Relaxed structures: In6AlN7

In In6AlN7, one Al atom in 4 was replaced by Ga or Sn. All runs used one cell of 56 atoms, in which the atoms and the lattice relaxed.

In6AlN7 (R3m), relaxed in r2SCAN+D3(BJ):
{"group": "R3m", "cell": {"a": 3.458, "c": 59.672}, "sites": [["Al", "3a", 0, 0, 0.4293], ["In", "3a", 0, 0, 0.0018], ["In", "3a", 0, 0, 0.1399], ["In", "3a", 0, 0, 0.2864], ["In", "3a", 0, 0, 0.5709], ["In", "3a", 0, 0, 0.7174], ["In", "3a", 0, 0, 0.8554], ["N", "3a", 0, 0, 0.0378], ["N", "3a", 0, 0, 0.1759], ["N", "3a", 0, 0, 0.3224], ["N", "3a", 0, 0, 0.4605], ["N", "3a", 0, 0, 0.6069], ["N", "3a", 0, 0, 0.7541], ["N", "3a", 0, 0, 0.8914]]}

In6AlN7 (R3m), relaxed in HSE06:
{"group": "R3m", "cell": {"a": 3.461, "c": 59.641}, "sites": [["Al", "3a", 0, 0, 0.5706], ["In", "3a", 0, 0, 0.1446], ["In", "3a", 0, 0, 0.2826], ["In", "3a", 0, 0, 0.4292], ["In", "3a", 0, 0, 0.7137], ["In", "3a", 0, 0, 0.8601], ["In", "3a", 0, 0, 0.9982], ["N", "3a", 0, 0, 0.1086], ["N", "3a", 0, 0, 0.246], ["N", "3a", 0, 0, 0.3931], ["N", "3a", 0, 0, 0.5394], ["N", "3a", 0, 0, 0.6776], ["N", "3a", 0, 0, 0.8241], ["N", "3a", 0, 0, 0.9622]]}

In6AlN7 (R3m), relaxed in r2SCAN0:
{"group": "R3m", "cell": {"a": 3.445, "c": 59.398}, "sites": [["Al", "3a", 0, 0, 0.4294], ["In", "3a", 0, 0, 0.0018], ["In", "3a", 0, 0, 0.14], ["In", "3a", 0, 0, 0.2863], ["In", "3a", 0, 0, 0.5709], ["In", "3a", 0, 0, 0.7174], ["In", "3a", 0, 0, 0.8554], ["N", "3a", 0, 0, 0.0378], ["N", "3a", 0, 0, 0.1759], ["N", "3a", 0, 0, 0.3223], ["N", "3a", 0, 0, 0.4606], ["N", "3a", 0, 0, 0.6069], ["N", "3a", 0, 0, 0.7539], ["N", "3a", 0, 0, 0.8914]]}

Ga substituting for Al in In6AlN7 (R3m), 1 in 4, relaxed in r2SCAN:
{"group": "R3m", "cell": {"a": 6.947, "c": 59.849}, "sites": [["Al", "9b", 0.167, 0.3339, 0.2627], ["Ga", "3a", 0, 0, 0.9292], ["In", "3a", 0, 0, 0.0708], ["In", "3a", 0, 0, 0.2174], ["In", "3a", 0, 0, 0.3556], ["In", "3a", 0, 0, 0.5016], ["In", "3a", 0, 0, 0.6399], ["In", "3a", 0, 0, 0.7864], ["In", "9b", 0.0002, 0.5001, 0.3554], ["In", "9b", 0.0003, 0.5001, 0.7863], ["In", "9b", 0.0009, 0.5005, 0.2172], ["In", "9b", 0.1667, 0.3335, 0.8351], ["In", "9b", 0.1668, 0.3336, 0.4042], ["In", "9b", 0.1675, 0.3349, 0.9734], ["N", "3a", 0, 0, 0.1068], ["N", "3a", 0, 0, 0.2541], ["N", "3a", 0, 0, 0.3916], ["N", "3a", 0, 0, 0.5375], ["N", "3a", 0, 0, 0.6759], ["N", "3a", 0, 0, 0.8224], ["N", "3a", 0, 0, 0.9613], ["N", "9b", 0.0002, 0.5001, 0.9605], ["N", "9b", 0.0002, 0.5001, 0.3914], ["N", "9b", 0.0005, 0.5002, 0.8223], ["N", "9b", 0.0091, 0.5045, 0.2538], ["N", "9b", 0.1667, 0.3334, 0.8712], ["N", "9b", 0.1667, 0.3335, 0.4403], ["N", "9b", 0.1669, 0.3338, 0.0094]]}

Ga substituting for Al in In6AlN7 (R3m), 1 in 4, relaxed in PBEsol:
{"group": "R3m", "cell": {"a": 6.934, "c": 59.708}, "sites": [["Al", "9b", 0.0003, 0.5001, 0.5708], ["Ga", "3a", 0, 0, 0.5708], ["In", "3a", 0, 0, 0.1444], ["In", "3a", 0, 0, 0.2826], ["In", "3a", 0, 0, 0.4292], ["In", "3a", 0, 0, 0.7136], ["In", "3a", 0, 0, 0.8601], ["In", "3a", 0, 0, 0.9984], ["In", "9b", 0.0001, 0.5001, 0.9982], ["In", "9b", 0.0002, 0.5001, 0.4291], ["In", "9b", 0.0016, 0.5008, 0.8599], ["In", "9b", 0.1668, 0.3336, 0.4779], ["In", "9b", 0.1668, 0.3336, 0.047], ["In", "9b", 0.1671, 0.3342, 0.6161], ["N", "3a", 0, 0, 0.1084], ["N", "3a", 0, 0, 0.246], ["N", "3a", 0, 0, 0.3932], ["N", "3a", 0, 0, 0.5386], ["N", "3a", 0, 0, 0.6776], ["N", "3a", 0, 0, 0.8241], ["N", "3a", 0, 0, 0.9625], ["N", "9b", 0.0001, 0.5, 0.9622], ["N", "9b", 0.0002, 0.5001, 0.3931], ["N", "9b", 0.0004, 0.5002, 0.8239], ["N", "9b", 0.1668, 0.3335, 0.4419], ["N", "9b", 0.1668, 0.3335, 0.8728], ["N", "9b", 0.1669, 0.3338, 0.011], ["N", "9b", 0.1709, 0.3417, 0.5796]]}

Ga substituting for Al in In6AlN7 (R3m), 1 in 4, relaxed in r2SCAN+D3(BJ):
{"group": "R3m", "cell": {"a": 6.925, "c": 59.684}, "sites": [["Al", "9b", 0.1669, 0.3338, 0.2626], ["Ga", "3a", 0, 0, 0.9292], ["In", "3a", 0, 0, 0.0708], ["In", "3a", 0, 0, 0.2175], ["In", "3a", 0, 0, 0.3556], ["In", "3a", 0, 0, 0.5016], ["In", "3a", 0, 0, 0.6399], ["In", "3a", 0, 0, 0.7864], ["In", "9b", 0.0002, 0.5001, 0.3554], ["In", "9b", 0.0003, 0.5001, 0.7863], ["In", "9b", 0.0009, 0.5005, 0.2172], ["In", "9b", 0.1667, 0.3335, 0.8352], ["In", "9b", 0.1668, 0.3336, 0.4042], ["In", "9b", 0.1675, 0.3349, 0.9734], ["N", "3a", 0, 0, 0.1068], ["N", "3a", 0, 0, 0.2541], ["N", "3a", 0, 0, 0.3916], ["N", "3a", 0, 0, 0.5375], ["N", "3a", 0, 0, 0.6759], ["N", "3a", 0, 0, 0.8224], ["N", "3a", 0, 0, 0.9613], ["N", "9b", 0.0002, 0.5001, 0.9605], ["N", "9b", 0.0002, 0.5001, 0.3914], ["N", "9b", 0.0005, 0.5002, 0.8223], ["N", "9b", 0.009, 0.5045, 0.2538], ["N", "9b", 0.1667, 0.3334, 0.8712], ["N", "9b", 0.1668, 0.3335, 0.4402], ["N", "9b", 0.1669, 0.3338, 0.0094]]}

Ga substituting for Al in In6AlN7 (R3m), 1 in 4, relaxed in HSE06:
{"group": "R3m", "cell": {"a": 6.93, "c": 59.666}, "sites": [["Al", "9b", 0.0007, 0.5004, 0.0706], ["Ga", "3a", 0, 0, 0.0707], ["In", "3a", 0, 0, 0.2136], ["In", "3a", 0, 0, 0.3601], ["In", "3a", 0, 0, 0.4985], ["In", "3a", 0, 0, 0.6444], ["In", "3a", 0, 0, 0.7826], ["In", "3a", 0, 0, 0.9292], ["In", "9b", 0.0001, 0.5001, 0.4982], ["In", "9b", 0.0002, 0.5001, 0.9291], ["In", "9b", 0.0015, 0.5008, 0.3599], ["In", "9b", 0.1668, 0.3335, 0.9779], ["In", "9b", 0.1668, 0.3336, 0.5471], ["In", "9b", 0.1672, 0.3343, 0.1162], ["N", "3a", 0, 0, 0.0386], ["N", "3a", 0, 0, 0.1776], ["N", "3a", 0, 0, 0.3241], ["N", "3a", 0, 0, 0.4625], ["N", "3a", 0, 0, 0.6084], ["N", "3a", 0, 0, 0.746], ["N", "3a", 0, 0, 0.8932], ["N", "9b", 0.0001, 0.5, 0.4622], ["N", "9b", 0.0002, 0.5001, 0.8931], ["N", "9b", 0.0005, 0.5002, 0.3239], ["N", "9b", 0.1667, 0.3335, 0.3727], ["N", "9b", 0.1668, 0.3335, 0.9419], ["N", "9b", 0.1669, 0.3338, 0.511], ["N", "9b", 0.1709, 0.3417, 0.0797]]}

Ga substituting for Al in In6AlN7 (R3m), 1 in 4, relaxed in r2SCAN0:
{"group": "R3m", "cell": {"a": 6.896, "c": 59.418}, "sites": [["Al", "9b", 0.0006, 0.5003, 0.5706], ["Ga", "3a", 0, 0, 0.5707], ["In", "3a", 0, 0, 0.1444], ["In", "3a", 0, 0, 0.2826], ["In", "3a", 0, 0, 0.4292], ["In", "3a", 0, 0, 0.7136], ["In", "3a", 0, 0, 0.8601], ["In", "3a", 0, 0, 0.9984], ["In", "9b", 0.0001, 0.5001, 0.9982], ["In", "9b", 0.0002, 0.5001, 0.4291], ["In", "9b", 0.0014, 0.5007, 0.8599], ["In", "9b", 0.1668, 0.3335, 0.4779], ["In", "9b", 0.1668, 0.3336, 0.047], ["In", "9b", 0.1671, 0.3342, 0.6162], ["N", "3a", 0, 0, 0.1084], ["N", "3a", 0, 0, 0.2461], ["N", "3a", 0, 0, 0.3932], ["N", "3a", 0, 0, 0.5386], ["N", "3a", 0, 0, 0.6776], ["N", "3a", 0, 0, 0.8241], ["N", "3a", 0, 0, 0.9625], ["N", "9b", 0.0001, 0.5, 0.9622], ["N", "9b", 0.0002, 0.5001, 0.3931], ["N", "9b", 0.0005, 0.5002, 0.8239], ["N", "9b", 0.1667, 0.3335, 0.8727], ["N", "9b", 0.1667, 0.3335, 0.4419], ["N", "9b", 0.1669, 0.3338, 0.011], ["N", "9b", 0.1706, 0.3412, 0.5797]]}

Sn substituting for Al in In6AlN7 (R3m), 1 in 4, relaxed in r2SCAN:
{"group": "R3m", "cell": {"a": 6.976, "c": 60.044}, "sites": [["Al", "9b", 0.0006, 0.5003, 0.4295], ["In", "3a", 0, 0, 0.0007], ["In", "3a", 0, 0, 0.1401], ["In", "3a", 0, 0, 0.2864], ["In", "3a", 0, 0, 0.5708], ["In", "3a", 0, 0, 0.7172], ["In", "3a", 0, 0, 0.8563], ["In", "9b", 0.0007, 0.5003, 0.2861], ["In", "9b", 0.0011, 0.5005, 0.8558], ["In", "9b", 0.003, 0.5015, 0.7161], ["In", "9b", 0.167, 0.334, 0.3347], ["In", "9b", 0.167, 0.3341, 0.9045], ["In", "9b", 0.1698, 0.3396, 0.4743], ["N", "3a", 0, 0, 0.0368], ["N", "3a", 0, 0, 0.1759], ["N", "3a", 0, 0, 0.3225], ["N", "3a", 0, 0, 0.4626], ["N", "3a", 0, 0, 0.6068], ["N", "3a", 0, 0, 0.754], ["N", "3a", 0, 0, 0.892], ["N", "9b", 0.0005, 0.5003, 0.8916], ["N", "9b", 0.0005, 0.5003, 0.4605], ["N", "9b", 0.0011, 0.5006, 0.3222], ["N", "9b", 0.0217, 0.5109, 0.7532], ["N", "9b", 0.1669, 0.3339, 0.9404], ["N", "9b", 0.1671, 0.3342, 0.3711], ["N", "9b", 0.1673, 0.3346, 0.5099], ["Sn", "3a", 0, 0, 0.4283]]}

Sn substituting for Al in In6AlN7 (R3m), 1 in 4, relaxed in PBEsol:
{"group": "R3m", "cell": {"a": 6.962, "c": 59.888}, "sites": [["Al", "9b", 0.0012, 0.5006, 0.4294], ["In", "3a", 0, 0, 0.0007], ["In", "3a", 0, 0, 0.1401], ["In", "3a", 0, 0, 0.2864], ["In", "3a", 0, 0, 0.5708], ["In", "3a", 0, 0, 0.7171], ["In", "3a", 0, 0, 0.8564], ["In", "9b", 0.0007, 0.5003, 0.2861], ["In", "9b", 0.0011, 0.5006, 0.8558], ["In", "9b", 0.0029, 0.5014, 0.716], ["In", "9b", 0.167, 0.334, 0.3347], ["In", "9b", 0.167, 0.3341, 0.9045], ["In", "9b", 0.1699, 0.3397, 0.4744], ["N", "3a", 0, 0, 0.0368], ["N", "3a", 0, 0, 0.1759], ["N", "3a", 0, 0, 0.3225], ["N", "3a", 0, 0, 0.4628], ["N", "3a", 0, 0, 0.6068], ["N", "3a", 0, 0, 0.754], ["N", "3a", 0, 0, 0.8921], ["N", "9b", 0.0005, 0.5003, 0.4606], ["N", "9b", 0.0006, 0.5003, 0.8916], ["N", "9b", 0.0011, 0.5006, 0.3222], ["N", "9b", 0.0214, 0.5107, 0.7532], ["N", "9b", 0.1669, 0.3339, 0.9404], ["N", "9b", 0.1671, 0.3343, 0.3711], ["N", "9b", 0.1673, 0.3346, 0.5099], ["Sn", "3a", 0, 0, 0.4283]]}

Sn substituting for Al in In6AlN7 (R3m), 1 in 4, relaxed in r2SCAN+D3(BJ):
{"group": "R3m", "cell": {"a": 6.954, "c": 59.869}, "sites": [["Al", "9b", 0.0007, 0.5003, 0.9294], ["In", "3a", 0, 0, 0.0708], ["In", "3a", 0, 0, 0.2172], ["In", "3a", 0, 0, 0.3563], ["In", "3a", 0, 0, 0.5007], ["In", "3a", 0, 0, 0.6401], ["In", "3a", 0, 0, 0.7864], ["In", "9b", 0.0007, 0.5004, 0.7861], ["In", "9b", 0.0011, 0.5005, 0.3558], ["In", "9b", 0.003, 0.5015, 0.2161], ["In", "9b", 0.167, 0.3341, 0.8348], ["In", "9b", 0.1671, 0.3341, 0.4045], ["In", "9b", 0.1698, 0.3396, 0.9743], ["N", "3a", 0, 0, 0.1067], ["N", "3a", 0, 0, 0.2541], ["N", "3a", 0, 0, 0.392], ["N", "3a", 0, 0, 0.5368], ["N", "3a", 0, 0, 0.6759], ["N", "3a", 0, 0, 0.8225], ["N", "3a", 0, 0, 0.9626], ["N", "9b", 0.0006, 0.5003, 0.9605], ["N", "9b", 0.0006, 0.5003, 0.3916], ["N", "9b", 0.0012, 0.5006, 0.8222], ["N", "9b", 0.022, 0.511, 0.2533], ["N", "9b", 0.167, 0.3339, 0.4404], ["N", "9b", 0.1671, 0.3343, 0.8711], ["N", "9b", 0.1673, 0.3346, 0.0099], ["Sn", "3a", 0, 0, 0.9283]]}

Sn substituting for Al in In6AlN7 (R3m), 1 in 4, relaxed in HSE06:
{"group": "R3m", "cell": {"a": 6.959, "c": 59.864}, "sites": [["Al", "9b", 0.0012, 0.5006, 0.4295], ["In", "3a", 0, 0, 0.0007], ["In", "3a", 0, 0, 0.1401], ["In", "3a", 0, 0, 0.2864], ["In", "3a", 0, 0, 0.5708], ["In", "3a", 0, 0, 0.7171], ["In", "3a", 0, 0, 0.8563], ["In", "9b", 0.0006, 0.5003, 0.2861], ["In", "9b", 0.001, 0.5005, 0.8558], ["In", "9b", 0.0028, 0.5014, 0.716], ["In", "9b", 0.167, 0.334, 0.9045], ["In", "9b", 0.167, 0.334, 0.3347], ["In", "9b", 0.1697, 0.3394, 0.4744], ["N", "3a", 0, 0, 0.0369], ["N", "3a", 0, 0, 0.1759], ["N", "3a", 0, 0, 0.3225], ["N", "3a", 0, 0, 0.4627], ["N", "3a", 0, 0, 0.6068], ["N", "3a", 0, 0, 0.7539], ["N", "3a", 0, 0, 0.892], ["N", "9b", 0.0005, 0.5003, 0.8916], ["N", "9b", 0.0006, 0.5003, 0.4606], ["N", "9b", 0.001, 0.5005, 0.3222], ["N", "9b", 0.0188, 0.5094, 0.7532], ["N", "9b", 0.1669, 0.3338, 0.9404], ["N", "9b", 0.1671, 0.3342, 0.3711], ["N", "9b", 0.1673, 0.3346, 0.5099], ["Sn", "3a", 0, 0, 0.4285]]}
